Relaxed structures: SrCaSi

One point defect at a time was put into SrCaSi: Sr-on-Ca antisite; Ca-on-Sr antisite; N interstitial. The perfect cell has 27 atoms. Its lattice was held, and the atoms relaxed.

SrCaSi (P31m), relaxed in PBEsol (Quantum ESPRESSO):
{"group": "P31m", "cell": {"a": 7.973, "c": 4.789}, "sites": [["Ca", "3c", 0, 0.2556, 0.5001], ["Si", "1a", 0, 0, 0.0004], ["Si", "2b", "1/3", "2/3", 0.4993], ["Sr", "3c", 0, 0.5806, 0.0002]]}

A neutral Sr-on-Ca antisite in SrCaSi (P31m), 27-atom cell, relaxed in PBEsol (Quantum ESPRESSO):
27
Lattice="3.9864 -6.9047 -4.7893 -7.9729 0 -4.7893 3.9864 6.9047 -4.7893" pbc="T T T"
Si 0.035 0 -14.336
Sr -1.678 -2.893 -9.57
Si -0.007 0 -9.581
Sr 3.318 0 -9.572
Sr -1.678 2.893 -9.57
Ca -2.979 -5.138 -7.177
Si -0.048 -4.552 -7.176
Si -3.992 -2.293 -7.174
Si 3.991 -2.309 -7.19
Ca 1.028 -1.762 -7.195
Ca -2.029 0 -7.174
Ca 5.935 0 -7.195
Ca 1.028 1.762 -7.195
Si -3.992 2.293 -7.174
Si 3.991 2.309 -7.19
Si -0.048 4.552 -7.176
Ca -2.979 5.138 -7.177
Sr 2.32 -3.984 -4.78
Sr -1.665 -2.904 -4.81
Sr -4.66 0 -4.8
Si 0.056 0 -4.824
Sr 3.354 0 -4.79
Sr -1.665 2.904 -4.81
Sr 2.32 3.984 -4.78
Ca 1.039 -1.768 -2.393
Sr -2.037 0 -2.399
Ca 1.039 1.768 -2.393

A neutral Ca-on-Sr antisite in SrCaSi (P31m), 27-atom cell, relaxed in PBEsol (Quantum ESPRESSO):
27
Lattice="3.9864 -6.9047 -4.7893 -7.9729 0 -4.7893 3.9864 6.9047 -4.7893" pbc="T T T"
Sr -1.665 -2.907 -9.576
Si -0.003 0 -9.579
Sr 3.343 0 -9.588
Sr -1.665 2.907 -9.576
Ca -2.963 -5.144 -7.19
Si -0.006 -4.625 -7.215
Si 3.989 -2.306 -7.183
Ca 1.019 -1.766 -7.193
Ca 5.939 0 -7.184
Ca 1.019 1.766 -7.193
Si 3.989 2.306 -7.183
Si -0.006 4.625 -7.215
Ca -2.963 5.144 -7.19
Si -3.989 -2.285 -7.143
Ca -2.054 0 -7.149
Si -3.989 2.285 -7.143
Sr 2.309 -4.007 -4.792
Sr -1.684 -2.883 -4.793
Si -7.943 0 -4.789
Ca -4.673 0 -4.787
Si 0.03 0 -4.793
Sr 3.354 0 -4.786
Sr -1.684 2.883 -4.793
Sr 2.309 4.007 -4.792
Ca 1.03 -1.755 -2.382
Ca -2.048 0 -2.433
Ca 1.03 1.755 -2.382

A neutral N interstitial in SrCaSi (P31m), 27-atom cell, spin-polarized, relaxed in PBEsol (Quantum ESPRESSO):
28
Lattice="3.9864 -6.9047 -4.7893 -7.9729 0 -4.7893 3.9864 6.9047 -4.7893" pbc="T T T"
Si 0.046 -0.044 -9.591
Sr 3.393 -0.044 -9.61
Sr -1.67 -2.893 -9.549
Sr -1.67 2.805 -9.549
Si -3.986 6.861 -9.546
Ca 1.099 -1.835 -7.274
Ca 1.099 1.747 -7.274
Ca -2.943 -5.186 -7.187
Si -3.985 -2.36 -7.226
Ca 5.95 -0.044 -7.15
Si -3.985 2.272 -7.226
Ca -2.943 5.098 -7.187
Si -0.001 -4.61 -7.136
Si 4.018 -2.346 -7.148
Ca -2.004 -0.044 -7.125
Si 4.018 2.258 -7.148
Si -0.001 4.522 -7.136
Sr 2.274 -4.049 -4.779
Sr -1.71 -2.732 -4.808
Sr -4.383 -0.044 -4.768
N -1.795 -0.044 -4.793
Si 0.03 -0.044 -4.784
Sr 3.23 -0.044 -4.76
Sr -1.71 2.644 -4.808
Sr 2.274 3.961 -4.779
Ca -1.983 -0.044 -2.46
Ca 1.068 -1.819 -2.279
Ca 1.068 1.731 -2.279
